Trigonal Hf3Zr3C2N2 from first principles

This crystal was built from Zr3CN (R32; itself made from Zr3N2 by substitution) by making a 1 + 1 superlattice of Zr and Hf (0001) planes.

The geometry is from PBEsol (VASP, 520 eV cutoff) under symmetry constraints. Single-point runs followed with LAK (VASP). Values from the machine-learned potential MACE-MPA-0 follow a separate relaxation.

Computing times, on virtual CPUs of a shared server
Method | k-points | One run
PBEsol (VASP) | 7×7×7 | 1.9 min on 2 CPUs
LAK (VASP) | 7×7×7 | 4.6 min on 4 CPUs
MACE-MPA-0 | n/a | 1.1 s on 1 CPU
One run is the wall time to compute the 10-atom cell from scratch, at fixed geometry with those k-points, plus any analysis of its bands, orbitals and charges, which differs between methods.

The density of states is a broadened average over interpolated bands, and can be 20% or more from the value at the Fermi level itself. The formation energy's elemental references include diamond-cubic C.

The crystal is trigonal (R32). Its primitive cell in extended XYZ format, in Å:
10
Lattice="5.6118 0 0 -2.8059 4.86 0 2.8059 1.62 5.2294" pbc="T T T"
C 5.612 3.24 4.023
C 0 3.24 1.206
N 2.806 4.86 1.359
N 2.806 1.62 3.871
Hf 0.902 1.562 0
Hf -1.904 3.298 0
Hf 3.808 0 0
Zr 1.842 3.24 2.615
Zr -0.921 4.835 2.615
Zr 4.691 1.645 2.615

At 0 K, MACE-MPA-0 finds no imaginary vibration in a supercell of 80 atoms.

Property | PBEsol | MACE-MPA-0 | LAK
Formation energy (eV/atom) | −1.172 | −1.137 | n/a
Volume per atom (Å³) | 14.26 | 14.65 | n/a
Bulk modulus (GPa) | n/a | 210 | n/a
Density of states within 0.4 eV of E_F (states/eV per atom) | 0.58 | n/a | 0.53

It has no band gap in PBEsol, and the states at the Fermi level are mainly Zr d and Hf d.